Relaxed structures: CdS

In CdS, one Cd atom in 18 was replaced by Cu or Hg. All runs used one cell of 36 atoms, in which the atoms and the lattice relaxed.

Cu substituting for Cd in CdS (P63mc), 1 in 18, spin-polarized, relaxed in r2SCAN:
{"group": "R3m", "cell": {"a": 12.388, "c": 20.239}, "sites": [["Cd", "3a", 0, 0, 0.556], ["Cd", "3a", 0, 0, 0.8875], ["Cd", "9b", 0.2175, 0.1087, 0.3868], ["Cd", "9b", 0.2193, 0.1096, 0.0586], ["Cd", "9b", 0.2216, 0.4432, 0.3886], ["Cd", "18c", 0.0045, 0.3372, 0.8884], ["Cu", "3a", 0, 0, 0.2228], ["S", "3a", 0, 0, 0.0127], ["S", "3a", 0, 0, 0.3378], ["S", "3a", 0, 0, 0.6812], ["S", "9b", 0.2039, 0.1019, 0.1842], ["S", "9b", 0.2213, 0.4427, 0.5143], ["S", "9b", 0.222, 0.111, 0.5127], ["S", "18c", 0.0016, 0.3346, 0.681]]}

Cu substituting for Cd in CdS (P63mc), 1 in 18, spin-polarized, relaxed in PBEsol (doubtful):
{"group": "R3m", "cell": {"a": 12.271, "c": 20.033}, "sites": [["Cd", "3a", 0, 0, 0.5559], ["Cd", "3a", 0, 0, 0.8878], ["Cd", "9b", 0.2169, 0.1084, 0.3866], ["Cd", "9b", 0.2195, 0.1098, 0.0593], ["Cd", "9b", 0.2215, 0.4431, 0.3885], ["Cd", "18c", 0.005, 0.3371, 0.8882], ["Cu", "3a", 0, 0, 0.2225], ["S", "3a", 0, 0, 0.0132], ["S", "3a", 0, 0, 0.3368], ["S", "3a", 0, 0, 0.6811], ["S", "9b", 0.2036, 0.1018, 0.1847], ["S", "9b", 0.2214, 0.4428, 0.5143], ["S", "9b", 0.2221, 0.111, 0.5126], ["S", "18c", 0.0018, 0.3348, 0.681]]}

Cu substituting for Cd in CdS (P63mc), 1 in 18, spin-polarized, relaxed in r2SCAN+D3(BJ):
{"group": "R3m", "cell": {"a": 12.32, "c": 20.149}, "sites": [["Cd", "3a", 0, 0, 0.5562], ["Cd", "3a", 0, 0, 0.8874], ["Cd", "9b", 0.2173, 0.1087, 0.3869], ["Cd", "9b", 0.2192, 0.1096, 0.0588], ["Cd", "9b", 0.2215, 0.443, 0.3885], ["Cd", "18c", 0.0048, 0.3373, 0.8884], ["Cu", "3a", 0, 0, 0.2229], ["S", "3a", 0, 0, 0.0125], ["S", "3a", 0, 0, 0.3376], ["S", "3a", 0, 0, 0.6812], ["S", "9b", 0.2034, 0.1017, 0.1842], ["S", "9b", 0.2213, 0.4426, 0.5142], ["S", "9b", 0.222, 0.111, 0.5127], ["S", "18c", 0.0018, 0.3348, 0.6809]]}

Hg substituting for Cd in CdS (P63mc), 1 in 18, relaxed in r2SCAN:
{"group": "R3m", "cell": {"a": 12.497, "c": 20.314}, "sites": [["Cd", "3a", 0, 0, 0.5553], ["Cd", "3a", 0, 0, 0.8883], ["Cd", "9b", 0.2219, 0.4438, 0.0554], ["Cd", "9b", 0.222, 0.111, 0.0549], ["Cd", "9b", 0.2222, 0.1111, 0.722], ["Cd", "18c", 0, 0.3331, 0.5553], ["Hg", "3a", 0, 0, 0.2223], ["S", "3a", 0, 0, 0.0139], ["S", "3a", 0, 0, 0.3489], ["S", "3a", 0, 0, 0.6809], ["S", "9b", 0.2214, 0.4429, 0.8471], ["S", "9b", 0.2222, 0.4444, 0.5142], ["S", "9b", 0.2222, 0.4444, 0.181], ["S", "18c", 0.0001, 0.3333, 0.3475]]}

Hg substituting for Cd in CdS (P63mc), 1 in 18, relaxed in PBEsol:
{"group": "R3m", "cell": {"a": 12.377, "c": 20.143}, "sites": [["Cd", "3a", 0, 0, 0.5553], ["Cd", "3a", 0, 0, 0.8885], ["Cd", "9b", 0.222, 0.4439, 0.0555], ["Cd", "9b", 0.2221, 0.1111, 0.0549], ["Cd", "9b", 0.2222, 0.1111, 0.722], ["Cd", "18c", 0.0001, 0.3332, 0.5554], ["Hg", "3a", 0, 0, 0.2223], ["S", "3a", 0, 0, 0.014], ["S", "3a", 0, 0, 0.3486], ["S", "3a", 0, 0, 0.6808], ["S", "9b", 0.2215, 0.443, 0.847], ["S", "9b", 0.2222, 0.4444, 0.181], ["S", "9b", 0.2222, 0.1111, 0.8474], ["S", "18c", 0, 0.3334, 0.0141]]}

Hg substituting for Cd in CdS (P63mc), 1 in 18, relaxed in r2SCAN+D3(BJ):
{"group": "R3m", "cell": {"a": 12.431, "c": 20.215}, "sites": [["Cd", "3a", 0, 0, 0.5553], ["Cd", "3a", 0, 0, 0.8884], ["Cd", "9b", 0.2219, 0.4438, 0.0554], ["Cd", "9b", 0.222, 0.111, 0.0549], ["Cd", "9b", 0.2222, 0.1111, 0.722], ["Cd", "18c", 0, 0.3332, 0.5554], ["Hg", "3a", 0, 0, 0.2224], ["S", "3a", 0, 0, 0.0139], ["S", "3a", 0, 0, 0.3489], ["S", "3a", 0, 0, 0.6808], ["S", "9b", 0.2215, 0.4429, 0.847], ["S", "9b", 0.2222, 0.4444, 0.5142], ["S", "9b", 0.2222, 0.4444, 0.181], ["S", "18c", 0.0001, 0.3333, 0.3475]]}

Hg substituting for Cd in CdS (P63mc), 1 in 18, relaxed in HSE06:
{"group": "R3m", "cell": {"a": 12.512, "c": 20.335}, "sites": [["Cd", "3a", 0, 0, 0.5553], ["Cd", "3a", 0, 0, 0.8884], ["Cd", "9b", 0.222, 0.444, 0.0553], ["Cd", "9b", 0.222, 0.111, 0.055], ["Cd", "9b", 0.2222, 0.1111, 0.7219], ["Cd", "18c", 0.0002, 0.3335, 0.222], ["Hg", "3a", 0, 0, 0.2221], ["S", "3a", 0, 0, 0.014], ["S", "3a", 0, 0, 0.3484], ["S", "3a", 0, 0, 0.6809], ["S", "9b", 0.2217, 0.4433, 0.8472], ["S", "9b", 0.2222, 0.4444, 0.5142], ["S", "9b", 0.2222, 0.1111, 0.5143], ["S", "18c", 0, 0.3333, 0.3475]]}
